Relaxed structures: Ca2Al2O5

In Ca2Al2O5, one Ca atom in 8 was replaced by Zr or Ta. All runs used one cell of 36 atoms, in which the atoms and the lattice relaxed.

Zr substituting for Ca in Ca2Al2O5 (Ima2), 1 in 8, spin-polarized, relaxed in HSE06:
36
Lattice="0.0172 -5.4116 -5.2625 0.0125 5.4234 -5.2745 7.0826 -2.7147 2.6169" pbc="T T T"
O 2.025 0.363 -8.109
Al 0.053 0.036 -7.931
Al 3.564 -0.38 -7.793
O 6.914 -1.337 -6.654
O 0.311 -1.241 -6.544
O 3.504 -0.874 -6.104
O 2.003 -3.093 -5.394
O 5.095 -3.026 -5.361
O 1.995 2.348 -5.441
Ca 1.539 -5.3 -5.257
Ca 5.546 -5.274 -5.336
Al 0.028 -2.706 -5.301
Ca 5.474 0.144 -5.296
Al 3.516 -2.298 -5.043
Zr 1.65 0.185 -5.039
O 0.239 -1.35 -3.981
O 6.92 -1.319 -4.044
O 0.177 4.031 -3.948
O 3.557 3.484 -3.408
O 3.577 -2.02 -3.272
O 5.117 -5.074 -2.784
Ca 5.615 -2.838 -2.692
Al 7.073 0.007 -2.707
O 1.946 0.32 -2.746
O 5.13 0.293 -2.669
Ca 1.511 -2.831 -2.636
Ca 1.56 2.622 -2.568
Ca 5.539 2.585 -2.606
Al 3.535 -0.414 -2.513
O 7.041 -1.385 -1.42
O 0.117 -1.311 -1.324
O 3.504 -0.798 -0.737
O 5.138 -2.995 -0.212
Al 7.041 -2.704 -0.023
Al 3.554 -2.355 0.14
O 6.889 -1.32 1.232

Zr substituting for Ca in Ca2Al2O5 (Ima2), 1 in 8, spin-polarized, relaxed in PBEsol:
36
Lattice="0.0176 -5.3991 -5.2526 0.0118 5.4096 -5.2632 7.0883 -2.7086 2.6115" pbc="T T T"
O 2.02 0.376 -8.102
Al 0.047 0.036 -7.914
Al 3.57 -0.363 -7.786
O 6.911 -1.334 -6.642
O 0.347 -1.215 -6.509
O 3.508 -0.86 -6.089
O 2.001 -3.101 -5.396
O 1.973 2.331 -5.425
Ca 5.537 -5.273 -5.338
O 5.113 -3.023 -5.344
Al 0.03 -2.699 -5.294
Ca 5.476 0.14 -5.285
Ca 1.542 -5.294 -5.24
Al 3.516 -2.299 -5.026
Zr 1.636 0.179 -5.04
O 0.248 -1.347 -3.97
O 6.923 -1.314 -4.034
O 0.18 4.015 -3.924
O 3.56 3.47 -3.397
O 3.579 -2.051 -3.239
O 5.139 -5.054 -2.791
O 1.936 0.323 -2.76
Ca 5.619 -2.829 -2.685
Al 7.078 0.01 -2.696
Ca 1.506 -2.819 -2.63
O 5.146 0.294 -2.648
Ca 1.566 2.616 -2.565
Ca 5.54 2.585 -2.602
Al 3.536 -0.411 -2.523
O 7.05 -1.391 -1.423
O 0.12 -1.299 -1.312
O 3.494 -0.795 -0.734
O 5.154 -2.993 -0.224
Al 7.047 -2.695 -0.022
Al 3.554 -2.372 0.134
O 6.889 -1.307 1.222

Zr substituting for Ca in Ca2Al2O5 (Ima2), 1 in 8, spin-polarized, relaxed in r2SCAN:
36
Lattice="0.0179 -5.4053 -5.2584 0.0126 5.421 -5.2744 7.094 -2.7139 2.6163" pbc="T T T"
O 2.026 0.367 -8.097
Al 0.05 0.039 -7.928
Al 3.573 -0.372 -7.798
O 6.925 -1.331 -6.65
O 0.314 -1.24 -6.542
O 3.517 -0.876 -6.111
O 2.003 -3.088 -5.387
O 5.107 -3.019 -5.354
O 1.995 2.353 -5.443
Ca 1.542 -5.298 -5.258
Ca 5.556 -5.272 -5.333
Al 0.027 -2.703 -5.299
Ca 5.483 0.14 -5.295
Al 3.52 -2.295 -5.034
Zr 1.661 0.177 -5.045
O 0.236 -1.344 -3.979
O 6.93 -1.318 -4.04
O 0.177 4.032 -3.948
O 3.562 3.483 -3.414
O 3.586 -2.031 -3.257
O 5.131 -5.07 -2.785
Ca 5.627 -2.831 -2.689
Al 7.084 0.009 -2.706
O 1.945 0.318 -2.735
O 5.142 0.29 -2.667
Ca 1.512 -2.822 -2.636
Ca 1.566 2.624 -2.572
Ca 5.543 2.588 -2.607
Al 3.541 -0.412 -2.515
O 7.055 -1.381 -1.416
O 0.114 -1.31 -1.323
O 3.51 -0.792 -0.736
O 5.148 -2.991 -0.214
Al 7.05 -2.701 -0.021
Al 3.56 -2.354 0.135
O 6.898 -1.322 1.234

Zr substituting for Ca in Ca2Al2O5 (Ima2), 1 in 8, spin-polarized, relaxed in r2SCAN+D3(BJ)-ATM:
36
Lattice="0.0186 -5.3916 -5.2437 0.0113 5.4085 -5.261 7.0792 -2.7089 2.61" pbc="T T T"
O 2.021 0.369 -8.074
Al 0.049 0.04 -7.907
Al 3.566 -0.37 -7.779
O 6.908 -1.328 -6.631
O 0.316 -1.235 -6.524
O 3.51 -0.875 -6.095
O 1.998 -3.08 -5.371
O 1.987 2.348 -5.432
Ca 5.545 -5.262 -5.319
O 5.097 -3.015 -5.341
Al 0.025 -2.695 -5.284
Ca 5.47 0.139 -5.276
Ca 1.539 -5.285 -5.243
Al 3.514 -2.293 -5.019
Zr 1.66 0.175 -5.033
O 0.236 -1.34 -3.968
O 6.91 -1.315 -4.029
O 0.178 4.022 -3.937
O 3.553 3.473 -3.405
O 3.579 -2.031 -3.244
O 5.123 -5.057 -2.78
Ca 5.614 -2.824 -2.68
Al 7.07 0.008 -2.698
O 1.94 0.32 -2.726
O 5.131 0.29 -2.66
Ca 1.508 -2.813 -2.629
Ca 1.563 2.619 -2.564
Ca 5.53 2.582 -2.6
Al 3.533 -0.41 -2.509
O 7.04 -1.378 -1.411
O 0.114 -1.306 -1.319
O 3.502 -0.79 -0.732
O 5.137 -2.986 -0.216
Al 7.036 -2.695 -0.021
Al 3.552 -2.351 0.133
O 6.882 -1.321 1.232

Ta substituting for Ca in Ca2Al2O5 (Ima2), 1 in 8, spin-polarized, relaxed in HSE06:
36
Lattice="0.0203 -5.3618 -5.2521 0.0322 5.3933 -5.2843 7.0903 -2.6887 2.6065" pbc="T T T"
O 1.999 0.377 -8.224
Al 3.547 -0.307 -7.865
Al 0.077 0.09 -7.926
Ca 1.609 -2.697 -7.801
O 6.931 -1.292 -6.689
O 0.393 -1.133 -6.486
O 3.369 -0.803 -6.194
O 2.323 1.972 -5.501
O 2.015 -3.054 -5.401
O 5.08 -2.868 -5.354
Ca 5.444 0.12 -5.397
Ca 5.472 -5.15 -5.335
Al 0.098 -2.67 -5.293
Ca 1.556 -5.245 -5.244
Al 3.466 -2.156 -4.938
Ta 1.775 0.108 -4.888
O 6.91 -6.599 -4.063
O 6.894 -1.21 -4.085
O 0.064 1.307 -4.092
O 0.324 -1.322 -3.963
O 0.145 3.977 -3.921
O 3.57 3.5 -3.496
O 3.607 -2.212 -3.116
O 5.122 -5.019 -2.768
O 1.905 0.344 -2.75
Ca 5.696 -2.801 -2.696
Al 3.509 -0.47 -2.672
Al 6.923 0.028 -2.709
O 5.103 0.309 -2.612
Ca 5.531 2.637 -2.608
Ca 1.518 -2.826 -2.541
O 0.14 -1.288 -1.259
O 3.458 -0.819 -0.805
O 5.229 -2.963 -0.207
Al 7.062 -2.653 -0.004
Al 3.633 -2.344 0.072

Ta substituting for Ca in Ca2Al2O5 (Ima2), 1 in 8, spin-polarized, relaxed in PBEsol:
36
Lattice="0.0209 -5.3468 -5.2416 0.0269 5.3916 -5.2875 7.0705 -2.6917 2.6111" pbc="T T T"
O 1.996 0.416 -8.237
Al 3.545 -0.281 -7.871
Al 0.077 0.102 -7.922
Ca 1.617 -2.686 -7.78
O 6.893 -1.294 -6.689
O 0.452 -1.081 -6.444
O 3.354 -0.783 -6.193
O 2.22 2.004 -5.478
Ca 5.444 -5.152 -5.352
O 2.003 -3.05 -5.404
Ca 5.411 0.117 -5.374
O 5.077 -2.873 -5.338
Al 0.074 -2.661 -5.288
Ca 1.554 -5.225 -5.233
Al 3.454 -2.147 -4.918
Ta 1.749 0.101 -4.899
O 6.862 -1.198 -4.09
O 0.065 1.283 -4.098
O 0.322 -1.318 -3.952
O 0.165 3.963 -3.898
O 3.561 3.489 -3.489
O 3.595 -2.238 -3.082
O 5.138 -4.997 -2.771
O 1.898 0.347 -2.758
Ca 5.68 -2.788 -2.689
Al 3.507 -0.47 -2.681
Al 6.955 0.02 -2.7
Ca 1.5 -2.804 -2.554
O 5.113 0.301 -2.577
Ca 5.505 2.612 -2.606
O 0.14 -1.269 -1.247
O 3.437 -0.814 -0.798
O 5.199 -2.982 -0.216
Al 7.034 -2.655 0.003
Al 3.599 -2.355 0.074
O 6.856 -1.225 1.174

Ta substituting for Ca in Ca2Al2O5 (Ima2), 1 in 8, spin-polarized, relaxed in r2SCAN:
36
Lattice="0.0188 -5.3574 -5.2503 0.0306 5.3913 -5.285 7.0941 -2.6878 2.6089" pbc="T T T"
O 1.999 0.385 -8.221
Al 3.55 -0.3 -7.865
Al 0.079 0.09 -7.926
Ca 1.613 -2.694 -7.8
O 6.931 -1.287 -6.682
O 0.388 -1.14 -6.492
O 3.366 -0.803 -6.193
O 2.291 1.994 -5.495
O 2.009 -3.049 -5.396
O 5.083 -2.869 -5.356
Ca 5.441 0.119 -5.383
Ca 5.479 -5.155 -5.337
Al 0.084 -2.667 -5.292
Ca 1.555 -5.243 -5.248
Al 3.468 -2.16 -4.94
Ta 1.778 0.11 -4.888
O 6.908 -6.602 -4.054
O 6.9 -1.216 -4.079
O 0.064 1.309 -4.082
O 0.319 -1.313 -3.966
O 0.155 3.979 -3.926
O 3.572 3.5 -3.494
O 3.608 -2.206 -3.117
O 5.131 -5.014 -2.761
Ca 5.699 -2.791 -2.693
Al 3.516 -0.461 -2.671
Al 6.945 0.026 -2.706
O 1.903 0.336 -2.738
Ca 1.515 -2.815 -2.551
O 5.118 0.301 -2.605
Ca 5.531 2.632 -2.606
O 0.134 -1.291 -1.265
O 3.461 -0.815 -0.804
O 5.225 -2.962 -0.211
Al 7.061 -2.654 0
Al 3.628 -2.342 0.074

Ta substituting for Ca in Ca2Al2O5 (Ima2), 1 in 8, spin-polarized, relaxed in r2SCAN+D3(BJ)-ATM:
36
Lattice="0.0181 -5.3447 -5.2358 0.0278 5.38 -5.2718 7.0748 -2.6834 2.6047" pbc="T T T"
O 1.993 0.385 -8.202
Al 0.076 0.088 -7.908
Ca 1.608 -2.684 -7.777
Al 3.54 -0.297 -7.843
O 6.905 -1.281 -6.659
O 0.375 -1.145 -6.484
O 3.35 -0.798 -6.173
O 2.26 2.009 -5.475
O 1.999 -3.038 -5.381
Ca 5.42 0.115 -5.353
Ca 5.469 -5.147 -5.323
O 5.067 -2.865 -5.346
Al 0.071 -2.66 -5.28
Ca 1.549 -5.227 -5.239
Al 3.459 -2.16 -4.926
Ta 1.775 0.114 -4.871
O 6.882 -1.221 -4.063
O 0.062 1.308 -4.065
O 0.321 -1.304 -3.96
O 0.159 3.974 -3.922
O 3.563 3.489 -3.48
O 3.597 -2.204 -3.106
O 5.12 -5.001 -2.751
Ca 5.683 -2.782 -2.68
Al 3.508 -0.458 -2.663
Al 6.942 0.022 -2.698
O 1.898 0.338 -2.722
Ca 1.507 -2.809 -2.553
O 5.111 0.295 -2.599
Ca 5.513 2.616 -2.598
O 0.135 -1.292 -1.269
O 3.455 -0.81 -0.798
O 5.206 -2.962 -0.211
Al 7.039 -2.651 0.003
Al 3.614 -2.337 0.077
O 6.864 -1.25 1.199
